Relaxed structures: ZrMo2Se4Te2

One point defect at a time was put into a sheet of ZrMo2Se4Te2: Mo vacancy (next to 5 Se and 1 Te); Mo vacancy (next to 3 Se and 3 Te); Te vacancy (next to 1 Mo and 2 Zr). The perfect cell has 27 atoms. Its lattice was held, and the atoms relaxed.

A sheet of ZrMo2Se4Te2, relaxed in PBEsol:
27
Lattice="1.8727 -9.9929 0 7.8918 6.6509 0 0 0 16.7221" pbc="T T F"
Se 5.013 -5.956 6.514
Se 7.943 -3.683 6.542
Se 4.389 -2.626 6.514
Se 7.319 -0.352 6.542
Se 3.764 0.705 6.514
Se 6.694 2.978 6.542
Se 2.593 -8.134 6.605
Se 1.969 -4.803 6.605
Se 1.344 -1.472 6.605
Zr 5.823 -4.081 8.107
Zr 5.199 -0.75 8.107
Zr 4.575 2.581 8.107
Mo 8.595 -1.837 8.183
Mo 7.971 1.494 8.183
Mo 7.346 4.825 8.183
Mo 3.102 -6.315 8.279
Mo 2.478 -2.984 8.279
Mo 1.853 0.347 8.279
Se 7.888 -3.694 9.788
Se 7.264 -0.363 9.788
Se 6.64 2.968 9.788
Te 2.48 -8.155 10.149
Te 1.855 -4.824 10.149
Te 1.231 -1.493 10.149
Te 5.119 -5.937 10.223
Te 4.494 -2.606 10.223
Te 3.87 0.725 10.223

A neutral Mo vacancy (next to 5 Se and 1 Te) in a sheet of ZrMo2Se4Te2, 27-atom cell, relaxed in PBEsol:
26
Lattice="1.8727 -9.9929 0 7.8918 6.6509 0 0 0 16.7221" pbc="T T F"
Se 2.592 -8.158 6.542
Se 5.009 -5.944 6.519
Se 7.92 -3.688 6.504
Se 4.39 -2.639 6.519
Se 1.335 -1.449 6.542
Se 3.806 0.713 6.514
Se 7.377 -0.384 6.648
Se 6.737 3.029 6.648
Se 1.909 -4.814 6.79
Zr 5.85 -4.076 8.123
Zr 5.246 -0.746 8.094
Zr 4.62 2.595 8.094
Mo 8.663 -1.928 8.189
Mo 7.377 4.934 8.189
Mo 3.122 -6.413 8.259
Mo 2.461 -2.884 8.259
Mo 1.853 0.347 8.254
Se 7.88 -3.695 9.847
Se 7.297 -0.454 9.762
Se 6.638 3.065 9.762
Te 1.615 -4.869 9.921
Te 2.485 -8.173 10.182
Te 5.092 -5.927 10.233
Te 4.473 -2.624 10.233
Te 1.23 -1.475 10.182
Te 3.882 0.728 10.183

A neutral Mo vacancy (next to 3 Se and 3 Te) in a sheet of ZrMo2Se4Te2, 27-atom cell, relaxed in PBEsol:
26
Lattice="1.8727 -9.9929 0 7.8918 6.6509 0 0 0 16.7221" pbc="T T F"
Se 4.02 0.753 6.229
Se 5.022 -5.906 6.479
Se 8.035 -3.666 6.548
Se 4.415 -2.669 6.479
Se 7.387 -0.38 6.548
Se 6.748 3.028 6.548
Se 1.92 -4.812 6.589
Se 2.753 -8.181 6.902
Se 1.477 -1.37 6.902
Zr 5.154 -0.72 7.97
Zr 4.544 2.537 7.97
Zr 5.876 -4.071 8.143
Mo 8.553 -1.87 8.234
Mo 7.946 1.489 8.209
Mo 7.296 4.84 8.234
Mo 3.138 -6.211 8.257
Mo 2.548 -3.067 8.257
Se 7.181 -0.348 9.783
Se 6.568 2.925 9.783
Se 7.892 -3.693 9.854
Te 5.149 -5.987 10.147
Te 4.504 -2.548 10.147
Te 3.256 0.61 10.108
Te 2.46 -8.043 10.186
Te 1.853 -4.825 10.199
Te 1.253 -1.605 10.186

A neutral Te vacancy (next to 1 Mo and 2 Zr) in a sheet of ZrMo2Se4Te2, 27-atom cell, relaxed in PBEsol:
26
Lattice="1.8727 -9.9929 0 7.8918 6.6509 0 0 0 16.7221" pbc="T T F"
Se 5.01 -5.911 6.45
Se 4.402 -2.669 6.45
Se 7.364 -0.353 6.497
Se 6.737 2.996 6.497
Se 2.517 -8.143 6.591
Se 7.898 -3.692 6.569
Se 1.27 -1.491 6.591
Se 1.966 -4.803 6.651
Se 3.788 0.71 6.808
Zr 5.311 -0.9 8.042
Zr 4.625 2.762 8.042
Zr 5.84 -4.078 8.2
Mo 8.535 -1.846 8.214
Mo 1.787 0.335 8.2
Mo 7.918 1.484 8.181
Mo 7.288 4.811 8.214
Mo 3.149 -6.353 8.253
Mo 2.508 -2.931 8.253
Se 7.87 -3.697 9.847
Se 7.237 -0.344 9.812
Se 6.621 2.941 9.812
Te 2.503 -8.169 10.127
Te 1.895 -4.817 10.092
Te 1.248 -1.472 10.127
Te 5.16 -6.07 10.208
Te 4.484 -2.466 10.208
